Relaxed structures: Lu5BiSe4

In Lu5BiSe4, every Se atom was replaced by S or Te. Each began in the structure of Lu5BiSe4, and the atoms and the lattice relaxed within its symmetry.

Lu5BiSe4 (Immm), relaxed in HSE06:
{"group": "Immm", "cell": {"a": 4.094, "b": 5.768, "c": 20.14}, "sites": [["Bi", "2a", 0, 0, 0], ["Lu", "2d", 0, 0.5, 0], ["Lu", "4j", 0, 0.5, 0.1994], ["Lu", "4j", 0, 0.5, 0.3895], ["Se", "4i", 0, 0, 0.2047], ["Se", "4i", 0, 0, 0.399]]}

Lu5BiS4 (Immm), relaxed in PBEsol:
{"group": "Immm", "cell": {"a": 3.871, "b": 5.541, "c": 19.324}, "sites": [["Bi", "2a", 0, 0, 0], ["Lu", "2d", 0, 0.5, 0], ["Lu", "4j", 0, 0.5, 0.1986], ["Lu", "4j", 0, 0.5, 0.3839], ["S", "4i", 0, 0, 0.207], ["S", "4i", 0, 0, 0.3988]]}

Lu5BiS4 (Immm), relaxed in HSE06:
{"group": "Immm", "cell": {"a": 3.924, "b": 5.618, "c": 19.573}, "sites": [["Bi", "2a", 0, 0, 0], ["Lu", "2d", 0, 0.5, 0], ["Lu", "4j", 0, 0.5, 0.1998], ["Lu", "4j", 0, 0.5, 0.3846], ["S", "4i", 0, 0, 0.2063], ["S", "4i", 0, 0, 0.3982]]}

Lu5BiTe4 (Immm), unstable to distortion according to a learned potential, relaxed in PBEsol:
{"group": "Immm", "cell": {"a": 4.263, "b": 5.984, "c": 21.041}, "sites": [["Bi", "2a", 0, 0, 0], ["Lu", "2d", 0, 0.5, 0], ["Lu", "4j", 0, 0.5, 0.1995], ["Lu", "4j", 0, 0.5, 0.3981], ["Te", "4i", 0, 0, 0.2014], ["Te", "4i", 0, 0, 0.3998]]}

Lu5BiTe4 (Immm), unstable to distortion according to a learned potential, relaxed in HSE06:
{"group": "Immm", "cell": {"a": 4.315, "b": 6.059, "c": 21.33}, "sites": [["Bi", "2a", 0, 0, 0], ["Lu", "2d", 0, 0.5, 0], ["Lu", "4j", 0, 0.5, 0.2001], ["Lu", "4j", 0, 0.5, 0.3989], ["Te", "4i", 0, 0, 0.2009], ["Te", "4i", 0, 0, 0.3994]]}

Lu5BiTe4 (Immm), held on the lattice of Lu5BiSe4, relaxed in r2SCAN:
{"group": "Immm", "cell": {"a": 4.084, "b": 5.753, "c": 20.089}, "sites": [["Bi", "2a", 0, 0, 0], ["Lu", "2d", 0, 0.5, 0], ["Lu", "4j", 0, 0.5, 0.1995], ["Lu", "4j", 0, 0.5, 0.398], ["Te", "4i", 0, 0, 0.2012], ["Te", "4i", 0, 0, 0.4001]]}

Lu5BiTe4 (Immm), held on the lattice of Lu5BiSe4, relaxed in PBEsol:
{"group": "Immm", "cell": {"a": 4.042, "b": 5.694, "c": 19.889}, "sites": [["Bi", "2a", 0, 0, 0], ["Lu", "2d", 0, 0.5, 0], ["Lu", "4j", 0, 0.5, 0.199], ["Lu", "4j", 0, 0.5, 0.3973], ["Te", "4i", 0, 0, 0.2016], ["Te", "4i", 0, 0, 0.4004]]}

Lu5BiTe4 (Immm), held on the lattice of Lu5BiSe4, relaxed in HSE06:
{"group": "Immm", "cell": {"a": 4.094, "b": 5.768, "c": 20.14}, "sites": [["Bi", "2a", 0, 0, 0], ["Lu", "2d", 0, 0.5, 0], ["Lu", "4j", 0, 0.5, 0.1995], ["Lu", "4j", 0, 0.5, 0.3979], ["Te", "4i", 0, 0, 0.2013], ["Te", "4i", 0, 0, 0.4001]]}
